Computed properties of Ta2CP (P63/mmc)

This crystal was modelled from Nb2CP (P63/mmc) by replacing Nb by Ta.

We optimised the atoms and lattice with plane-wave r2SCAN in VASP, keeping the symmetry. For comparison we relaxed it with PBEsol (Quantum ESPRESSO), the machine-learned potential PET-OMAD-S and LAK (VASP).

Computing times, on virtual CPUs of a shared Intel Xeon server
Method | k-points | One run
r2SCAN (VASP) | 12×12×3 | not given
r2SCAN (GPAW) | 12×12×3 | 3.1 min on 2 CPUs
PBEsol (Quantum ESPRESSO) | 12×12×3 | not given
LAK (VASP) | 12×12×3 | not given
PET-OMAD-S | n/a | under 1 s on 1 CPU
One run is the wall time to compute the 8-atom cell from scratch, at fixed geometry with those k-points, plus any analysis of its bands, orbitals and charges, which differs between methods.

The formation energy's elemental references include diamond-cubic C and orthorhombic P. The density of states is a broadened average over interpolated bands, and can be 20% or more from the value at the Fermi level itself.

The crystal is hexagonal (P63/mmc). Its primitive cell in fractional coordinates:
a, b, c = 3.3, 3.3, 11.467 Å; α, β, γ = 90°, 90°, 120°
C 0 0 0.5
C 0 0 0
P 0.6667 0.3333 0.25
P 0.3333 0.6667 0.75
Ta 0.3333 0.6667 0.4009
Ta 0.6667 0.3333 0.9009
Ta 0.6667 0.3333 0.5991
Ta 0.3333 0.6667 0.0991

Property | Method and value
Formation energy (eV/atom) | r2SCAN gives −0.843, PBEsol gives −0.845, PET-OMAD-S gives −0.839, LAK gives −0.765
Volume per atom (Å³) | r2SCAN gives 13.51, PBEsol gives 13.23, PET-OMAD-S gives 13.25, LAK gives 13.79
Bulk modulus (GPa) | PET-OMAD-S gives 237
Density of states at E_F (states/eV per atom) | r2SCAN gives 0.28, PBEsol gives 0.29, LAK gives 0.29
Shear modulus (GPa) | PET-OMAD-S gives 135
Debye temperature from elasticity (K) | PET-OMAD-S gives 456
Highest phonon at Γ (cm⁻¹) | PBEsol gives 658, PET-OMAD-S gives 638

It has no band gap in r2SCAN, and the states at the Fermi level are mainly Ta d.

At 0 K, PBEsol finds no imaginary vibration at the zone centre.